Relaxed structures: RuPtNiAl

In RuPtNiAl, every Ni atom was replaced by Cu, Rh or Ag. Each began in the structure of RuPtNiAl, and the atoms and the lattice relaxed within its symmetry.

RuPtNiAl (F-43m), unstable to distortion according to a learned potential, relaxed in rVV10 (our DFT code):
{"group": "F-43m", "cell": {"a": 6.089}, "sites": [["Al", "4c", 0.25, 0.25, 0.25], ["Ni", "4a", 0, 0, 0], ["Pt", "4d", 0.25, 0.25, 0.75], ["Ru", "4b", 0, 0, 0.5]]}

RuPtNiAl (F-43m), unstable to distortion according to a learned potential, relaxed in r2SCAN (our DFT code):
{"group": "F-43m", "cell": {"a": 5.994}, "sites": [["Al", "4c", 0.25, 0.25, 0.25], ["Ni", "4a", 0, 0, 0], ["Pt", "4d", 0.25, 0.25, 0.75], ["Ru", "4b", 0, 0, 0.5]]}

RuPtNiAl (F-43m), unstable to distortion according to a learned potential, relaxed in HSEsol (our DFT code):
{"group": "F-43m", "cell": {"a": 5.932}, "sites": [["Al", "4c", 0.25, 0.25, 0.25], ["Ni", "4a", 0, 0, 0], ["Pt", "4d", 0.25, 0.25, 0.75], ["Ru", "4b", 0, 0, 0.5]]}

RuPtNiAl (F-43m), unstable to distortion according to a learned potential, relaxed in HSE06 (our DFT code):
{"group": "F-43m", "cell": {"a": 5.976}, "sites": [["Al", "4c", 0.25, 0.25, 0.25], ["Ni", "4a", 0, 0, 0], ["Pt", "4d", 0.25, 0.25, 0.75], ["Ru", "4b", 0, 0, 0.5]]}

RuPtCuAl (F-43m), spin-polarized, unstable to distortion according to a learned potential, relaxed in PBEsol (VASP):
{"group": "F-43m", "cell": {"a": 6.026}, "sites": [["Al", "4c", 0.25, 0.25, 0.25], ["Cu", "4a", 0, 0, 0], ["Pt", "4d", 0.25, 0.25, 0.75], ["Ru", "4b", 0, 0, 0.5]]}

RuPtCuAl (F-43m), spin-polarized, unstable to distortion according to a learned potential, relaxed in rVV10 (our DFT code):
{"group": "F-43m", "cell": {"a": 6.145}, "sites": [["Al", "4c", 0.25, 0.25, 0.25], ["Cu", "4a", 0, 0, 0], ["Pt", "4d", 0.25, 0.25, 0.75], ["Ru", "4b", 0, 0, 0.5]]}

RuPtCuAl (F-43m), spin-polarized, unstable to distortion according to a learned potential, relaxed in HSEsol (our DFT code) (doubtful):
{"group": "F-43m", "cell": {"a": 6.029}, "sites": [["Al", "4c", 0.25, 0.25, 0.25], ["Cu", "4a", 0, 0, 0], ["Pt", "4d", 0.25, 0.25, 0.75], ["Ru", "4b", 0, 0, 0.5]]}

RuPtCuAl (F-43m), spin-polarized, unstable to distortion according to a learned potential, relaxed in HSE06 (our DFT code) (doubtful):
{"group": "F-43m", "cell": {"a": 6.085}, "sites": [["Al", "4c", 0.25, 0.25, 0.25], ["Cu", "4a", 0, 0, 0], ["Pt", "4d", 0.25, 0.25, 0.75], ["Ru", "4b", 0, 0, 0.5]]}

RuPtRhAl (F-43m), unstable to distortion according to a learned potential, relaxed in PBEsol (VASP):
{"group": "F-43m", "cell": {"a": 6.082}, "sites": [["Al", "4c", 0.25, 0.25, 0.25], ["Pt", "4d", 0.25, 0.25, 0.75], ["Rh", "4a", 0, 0, 0], ["Ru", "4b", 0, 0, 0.5]]}

RuPtRhAl (F-43m), unstable to distortion according to a learned potential, relaxed in rVV10 (our DFT code):
{"group": "F-43m", "cell": {"a": 6.201}, "sites": [["Al", "4c", 0.25, 0.25, 0.25], ["Pt", "4d", 0.25, 0.25, 0.75], ["Rh", "4a", 0, 0, 0], ["Ru", "4b", 0, 0, 0.5]]}

RuPtRhAl (F-43m), unstable to distortion according to a learned potential, relaxed in r2SCAN (our DFT code):
{"group": "F-43m", "cell": {"a": 6.106}, "sites": [["Al", "4c", 0.25, 0.25, 0.25], ["Pt", "4d", 0.25, 0.25, 0.75], ["Rh", "4a", 0, 0, 0], ["Ru", "4b", 0, 0, 0.5]]}

RuPtRhAl (F-43m), unstable to distortion according to a learned potential, relaxed in HSEsol (our DFT code):
{"group": "F-43m", "cell": {"a": 6.039}, "sites": [["Al", "4c", 0.25, 0.25, 0.25], ["Pt", "4d", 0.25, 0.25, 0.75], ["Rh", "4a", 0, 0, 0], ["Ru", "4b", 0, 0, 0.5]]}

RuPtRhAl (F-43m), unstable to distortion according to a learned potential, relaxed in HSE06 (our DFT code):
{"group": "F-43m", "cell": {"a": 6.08}, "sites": [["Al", "4c", 0.25, 0.25, 0.25], ["Pt", "4d", 0.25, 0.25, 0.75], ["Rh", "4a", 0, 0, 0], ["Ru", "4b", 0, 0, 0.5]]}

RuPtAgAl (F-43m), spin-polarized, unstable to distortion according to a learned potential, relaxed in PBEsol (VASP):
{"group": "F-43m", "cell": {"a": 6.195}, "sites": [["Ag", "4a", 0, 0, 0], ["Al", "4c", 0.25, 0.25, 0.25], ["Pt", "4d", 0.25, 0.25, 0.75], ["Ru", "4b", 0, 0, 0.5]]}

RuPtAgAl (F-43m), spin-polarized, unstable to distortion according to a learned potential, relaxed in rVV10 (our DFT code):
{"group": "F-43m", "cell": {"a": 6.324}, "sites": [["Ag", "4a", 0, 0, 0], ["Al", "4c", 0.25, 0.25, 0.25], ["Pt", "4d", 0.25, 0.25, 0.75], ["Ru", "4b", 0, 0, 0.5]]}

RuPtAgAl (F-43m), spin-polarized, unstable to distortion according to a learned potential, relaxed in HSEsol (our DFT code) (doubtful):
{"group": "F-43m", "cell": {"a": 6.206}, "sites": [["Ag", "4a", 0, 0, 0], ["Al", "4c", 0.25, 0.25, 0.25], ["Pt", "4d", 0.25, 0.25, 0.75], ["Ru", "4b", 0, 0, 0.5]]}

RuPtRhAl (F-43m), held on the lattice of RuPtNiAl, relaxed in PBEsol (VASP):
{"group": "F-43m", "cell": {"a": 5.974}, "sites": [["Al", "4c", 0.25, 0.25, 0.25], ["Pt", "4d", 0.25, 0.25, 0.75], ["Rh", "4a", 0, 0, 0], ["Ru", "4b", 0, 0, 0.5]]}

RuPtRhAl (F-43m), held on the lattice of RuPtNiAl, relaxed in rVV10 (our DFT code):
{"group": "F-43m", "cell": {"a": 6.089}, "sites": [["Al", "4c", 0.25, 0.25, 0.25], ["Pt", "4d", 0.25, 0.25, 0.75], ["Rh", "4a", 0, 0, 0], ["Ru", "4b", 0, 0, 0.5]]}

RuPtRhAl (F-43m), held on the lattice of RuPtNiAl, relaxed in r2SCAN (our DFT code):
{"group": "F-43m", "cell": {"a": 5.994}, "sites": [["Al", "4c", 0.25, 0.25, 0.25], ["Pt", "4d", 0.25, 0.25, 0.75], ["Rh", "4a", 0, 0, 0], ["Ru", "4b", 0, 0, 0.5]]}

RuPtRhAl (F-43m), held on the lattice of RuPtNiAl, relaxed in HSEsol (our DFT code):
{"group": "F-43m", "cell": {"a": 5.932}, "sites": [["Al", "4c", 0.25, 0.25, 0.25], ["Pt", "4d", 0.25, 0.25, 0.75], ["Rh", "4a", 0, 0, 0], ["Ru", "4b", 0, 0, 0.5]]}

RuPtRhAl (F-43m), held on the lattice of RuPtNiAl, relaxed in HSE06 (our DFT code):
{"group": "F-43m", "cell": {"a": 5.976}, "sites": [["Al", "4c", 0.25, 0.25, 0.25], ["Pt", "4d", 0.25, 0.25, 0.75], ["Rh", "4a", 0, 0, 0], ["Ru", "4b", 0, 0, 0.5]]}
